Relaxed structures: ZrTi6Sn4

One point defect at a time was put into ZrTi6Sn4: Sn vacancy (10-fold site); Sn interstitial. The perfect cell has 33 atoms. Its lattice was held, and the atoms relaxed.

ZrTi6Sn4 (R-3m), relaxed in r2SCAN+D3(BJ)-ATM:
{"group": "R-3m", "cell": {"a": 5.676, "c": 22.469}, "sites": [["Sn", "6c", 0, 0, 0.1252], ["Sn", "6c", 0, 0, 0.3321], ["Ti", "18h", 0.0081, 0.5041, 0.1063], ["Zr", "3a", 0, 0, 0]]}

A neutral Sn vacancy (10-fold site) in ZrTi6Sn4 (R-3m), 33-atom cell, relaxed in r2SCAN:
32
Lattice="-2.851 -1.646 -7.5164 0 9.8763 0 8.5531 -4.9381 0" pbc="T T T"
Sn 0.014 0.008 -7.489
Zr 5.717 3.301 -7.132
Ti 4.332 -4.137 -5.135
Ti -0.017 -1.659 -5.066
Ti 5.701 -1.664 -5.148
Ti -1.445 0.814 -5.066
Ti 1.431 0.826 -5.086
Ti 4.25 0.848 -5.143
Ti 2.859 3.257 -5.143
Ti -1.417 5.821 -5.135
Ti 1.41 5.769 -5.148
Sn 2.859 -1.655 -4.713
Sn -0.004 3.304 -4.713
Sn 5.701 0.019 -2.85
Sn 2.867 4.928 -2.85
Sn -0.012 -0.007 -2.646
Ti 4.242 2.449 -2.477
Ti 7.113 2.464 -2.477
Ti 5.69 4.929 -2.477
Ti 4.338 -2.503 -2.427
Ti 7.097 -2.472 -2.415
Ti 2.861 0.034 -2.411
Ti 1.459 2.461 -2.411
Ti 0.002 5.008 -2.427
Ti 1.408 7.382 -2.415
Sn 2.857 -1.632 -0.021
Zr 5.707 -0.026 -0.024
Sn 8.536 1.66 0
Sn 0.015 3.29 -0.021
Sn 5.679 3.279 -0.046
Zr 2.831 4.956 -0.024
Sn 5.705 6.562 0

A neutral Sn vacancy (10-fold site) in ZrTi6Sn4 (R-3m), 33-atom cell, relaxed in PBEsol:
32
Lattice="-2.8184 -1.6272 -7.476 0 9.7632 0 8.4552 -4.8816 0" pbc="T T T"
Sn 5.619 0.015 -7.471
Sn 2.823 4.859 -7.471
Sn 0.013 0.008 -7.45
Zr 5.65 3.262 -7.138
Ti 4.291 -4.095 -5.108
Ti 5.637 -1.651 -5.123
Ti 1.417 0.818 -5.069
Ti 4.204 0.853 -5.112
Ti 2.841 3.214 -5.112
Ti 1.389 5.707 -5.123
Ti -1.401 5.763 -5.108
Ti -0.028 -1.644 -5.048
Ti -1.438 0.798 -5.048
Sn 2.826 -1.636 -4.686
Sn -0.004 3.265 -4.686
Sn 5.637 0.012 -2.831
Sn 2.828 4.876 -2.831
Sn -0.009 -0.005 -2.643
Ti 4.196 2.423 -2.455
Ti 7.038 2.43 -2.453
Ti 5.623 4.881 -2.453
Ti 4.287 -2.476 -2.404
Ti 7.009 -2.45 -2.396
Ti 2.831 0.04 -2.394
Ti 1.45 2.431 -2.394
Ti -0.001 4.95 -2.404
Ti 1.383 7.295 -2.396
Sn 2.819 -1.612 -0.025
Zr 5.642 -0.024 -0.023
Sn 0.014 3.248 -0.025
Sn 5.62 3.245 -0.046
Zr 2.8 4.898 -0.023

A neutral Sn vacancy (10-fold site) in ZrTi6Sn4 (R-3m), 33-atom cell, relaxed in r2SCAN+D3(BJ)-ATM:
32
Lattice="-2.8379 -1.6384 -7.4897 0 9.8307 0 8.5136 -4.9153 0" pbc="T T T"
Sn 0.014 0.008 -7.463
Zr 5.691 3.286 -7.104
Ti 4.315 -4.122 -5.116
Ti 5.675 -1.654 -5.131
Ti 1.422 0.821 -5.069
Ti 4.232 0.846 -5.124
Ti 2.849 3.242 -5.124
Ti 1.405 5.741 -5.131
Ti -1.412 5.798 -5.116
Ti -0.021 -1.651 -5.047
Ti -1.44 0.807 -5.047
Sn 2.846 -1.648 -4.698
Sn -0.005 3.289 -4.698
Sn 5.675 0.018 -2.838
Sn 2.853 4.906 -2.838
Sn -0.012 -0.007 -2.632
Ti 4.224 2.439 -2.47
Ti 7.078 2.453 -2.47
Ti 5.664 4.903 -2.47
Ti 4.317 -2.491 -2.418
Ti 7.064 -2.461 -2.406
Ti 2.848 0.033 -2.403
Ti 1.453 2.45 -2.403
Ti 0.001 4.984 -2.418
Ti 1.401 7.348 -2.406
Sn 2.843 -1.624 -0.022
Zr 5.681 -0.026 -0.024
Sn 8.496 1.653 0
Sn 0.015 3.274 -0.022
Sn 5.653 3.264 -0.046
Zr 2.818 4.933 -0.024
Sn 5.68 6.531 0

A neutral Sn interstitial in ZrTi6Sn4 (R-3m), 33-atom cell, relaxed in r2SCAN:
{"group": "C2/m", "cell": {"a": 9.876, "b": 17.106, "c": 8.206, "beta": 113.65}, "sites": [["Sn", "2c", 0, 0, 0.5], ["Sn", "4i", 0.1317, 0.5, 0.3815], ["Sn", "4i", 0.1918, 0, 0.004], ["Sn", "8j", 0.1235, 0.1631, 0.3774], ["Sn", "8j", 0.1569, 0.3257, 0.993], ["Ti", "4i", 0.0999, 0, 0.2621], ["Ti", "8j", 0.1029, 0.3299, 0.3225], ["Ti", "8j", 0.1373, 0.4143, 0.6787], ["Ti", "8j", 0.1435, 0.2528, 0.678], ["Ti", "8j", 0.1708, 0.094, 0.721], ["Zr", "2b", 0, 0.5, 0], ["Zr", "4g", 0, 0.1632, 0]]}

A neutral Sn interstitial in ZrTi6Sn4 (R-3m), 33-atom cell, relaxed in PBEsol:
{"group": "C2/m", "cell": {"a": 9.763, "b": 16.91, "c": 8.154, "beta": 113.52}, "sites": [["Sn", "2c", 0, 0, 0.5], ["Sn", "4i", 0.1322, 0.5, 0.3821], ["Sn", "4i", 0.1921, 0, 0.0031], ["Sn", "8j", 0.1226, 0.1626, 0.3773], ["Sn", "8j", 0.1566, 0.3254, 0.9929], ["Ti", "4i", 0.1001, 0, 0.2611], ["Ti", "8j", 0.1025, 0.3295, 0.3227], ["Ti", "8j", 0.1372, 0.4142, 0.6797], ["Ti", "8j", 0.1443, 0.2532, 0.678], ["Ti", "8j", 0.1718, 0.0943, 0.7214], ["Zr", "2b", 0, 0.5, 0], ["Zr", "4g", 0, 0.1624, 0]]}

A neutral Sn interstitial in ZrTi6Sn4 (R-3m), 33-atom cell, relaxed in r2SCAN+D3(BJ)-ATM:
{"group": "C2/m", "cell": {"a": 9.831, "b": 17.027, "c": 8.175, "beta": 113.63}, "sites": [["Sn", "2c", 0, 0, 0.5], ["Sn", "4i", 0.132, 0.5, 0.3815], ["Sn", "4i", 0.1919, 0, 0.0039], ["Sn", "8j", 0.1233, 0.163, 0.3773], ["Sn", "8j", 0.1569, 0.3257, 0.9929], ["Ti", "4i", 0.0998, 0, 0.2618], ["Ti", "8j", 0.1029, 0.3298, 0.3226], ["Ti", "8j", 0.1371, 0.4144, 0.6788], ["Ti", "8j", 0.1437, 0.2528, 0.678], ["Ti", "8j", 0.1709, 0.094, 0.7211], ["Zr", "2b", 0, 0.5, 0], ["Zr", "4g", 0, 0.1632, 0]]}
